Ba4ZnAg2Al (Pmm2)

Ba4ZnAg2Al was modelled from Ba4Zn3Al (Pmm2) by replacing 66.7% of the Zn by Ag in an ordered pattern.

Method
VASP relaxed the cell in r2SCAN, with PBE PAW potentials (Al, Zn, Ag, Ba_sv_GW), a 520 eV cutoff, Gaussian smearing of 0.1 eV. That geometry also served for GAM (VASP). A copy was also relaxed with PBEsol (VASP) and the machine-learned potential PET-OMat-S.

Computing times, on virtual CPUs of a shared Intel Xeon server
Method | k-points | One run
r2SCAN (VASP) | 8×7×4 | 4.5 min on 16 CPUs
PBEsol (VASP) | 8×7×4 | 4 min on 4 CPUs
GAM (VASP) | 8×7×4 | 16 min on 1 CPU
PET-OMat-S | n/a | under 1 s on 1 CPU
One run is the wall time to compute the 8-atom cell from scratch, at fixed geometry with those k-points, plus any analysis of its bands, orbitals and charges, which differs between methods.

GAM is a nonseparable gradient functional of the Minnesota family, made for molecules, including those with transition metals. The density of states is a broadened average over interpolated bands, and can be 20% or more from the value at the Fermi level itself.

Properties
Formation energy (eV/atom): r2SCAN gives −0.203, PBEsol gives −0.175, PET-OMat-S gives −0.203
Volume per atom (Å³): r2SCAN gives 36.37, PBEsol gives 34.25, PET-OMat-S gives 37.20
Bulk modulus (GPa): PET-OMat-S gives 20
Density of states within 0.4 eV of E_F (states/eV per atom): r2SCAN gives 0.89, PBEsol gives 0.91, GAM gives 0.98

It has no band gap in r2SCAN.

Stability
At 0 K, PET-OMat-S finds no imaginary vibration in a supercell of 32 atoms.

Structure
{"space_group": "Pmm2 (No. 25)", "abc_angstrom": [4.767, 5.21, 11.714], "angles": [90, 90, 90], "sites": [["Al", "1d", 0.5, 0.5, 0.1015], ["Ag", "1a", 0, 0, 0.6977], ["Ag", "1b", 0, 0.5, 0.1975], ["Zn", "1c", 0.5, 0, 0.5939], ["Ba", "1a", 0, 0, 0.0044], ["Ba", "1b", 0, 0.5, 0.4991], ["Ba", "1c", 0.5, 0, 0.2954], ["Ba", "1d", 0.5, 0.5, 0.7921]]}